CaZnCuGe2 (I-4m2)

This crystal was derived from CaPdCuGe2 (I-4m2) by replacing Pd by Zn.

How was it computed?
Structure relaxed by r2SCAN in our DFT code. Relaxed separately: PBEsol (our DFT code).

Computing times, on virtual CPUs of a shared AMD EPYC server
Method | k-points | One run
r2SCAN (our DFT code) | 9×9×9 | 58 s on 1 CPU
PBEsol (our DFT code) | 9×9×9 | 26 s on 1 CPU
MS-PBEl (VASP) | 9×9×9 | not given
LAK (VASP) | 9×9×9 | not given
HSE06 (our DFT code) | 7×7×7 | 61 s on 4 CPUs
One run is the wall time to compute the 5-atom cell from scratch, at fixed geometry with those k-points, plus any analysis of its bands, orbitals and charges, which differs between methods.

The plasma energy is the unscreened one, from the bands' slopes on the Fermi surface, which was sampled on a fine grid of its own, and not on the k-mesh. It is not the plasmon's energy, which is shifted by transitions between bands. Among metals that have been measured, Drude fits to optical data mostly come within 10% of such values for simple and noble metals. They are up to about 40% lower for transition metals and their compounds, and lower still for strongly correlated ones. The mean over directions is a root mean square. The resistivity is only the part that phonons cause in a perfect, ordered crystal, by the Boltzmann equation with harmonic phonons and no thermal expansion. In tests, half of 74 compounds measured 1.1 to 2 times r2SCAN's value, or 1.2 to 2.1 times PBEsol's, in part from their defects. A quarter measured more, carbides often several times as much, and a few about a third less than was computed. The mean over directions is the inverse of the mean conductivity, and is near a polycrystal's value.

Where are the atoms?
{"space_group": "I-4m2 (No. 119)", "abc_angstrom": [4.128, 4.128, 10.553], "angles": [90, 90, 90], "sites": [["Ca", "2a", 0, 0, 0], ["Cu", "2d", 0.5, 0, 0.25], ["Ge", "4e", 0, 0, 0.383], ["Zn", "2c", 0, 0.5, 0.25]]}

What does the calculation predict?
Method | Formation energy (eV/atom) | Volume per atom (Å³) | Resistivity from phonons at 300 K (mean over directions), in μΩ cm | Drude plasma energy (mean over directions), in eV
r2SCAN | −0.418 | 17.98 | 10.6 | 4.90
PBEsol | −0.407 | 17.62 | 12.0 | 4.87

It has no band gap in r2SCAN. It has none in HSE06 either.

What is known of its stability?
At 0 K, r2SCAN finds no imaginary vibration in a supercell of 135 atoms, though the machine-learned potential SevenNet-0 finds it unstable, with imaginary vibration at the zone centre (down to 38i cm⁻¹).